Relaxed structures: TiNbCN

In TiNbCN, every Ti atom was replaced by Zr or Hf. Each began in the structure of TiNbCN, and the atoms and the lattice relaxed within its symmetry.

HfNbCN (P4/mmm), held on the lattice of TiNbCN, relaxed in PBEsol (VASP):
{"group": "P4/mmm", "cell": {"a": 3.067, "c": 4.336}, "sites": [["C", "1c", 0.5, 0.5, 0], ["Hf", "1a", 0, 0, 0], ["N", "1b", 0, 0, 0.5], ["Nb", "1d", 0.5, 0.5, 0.5]]}
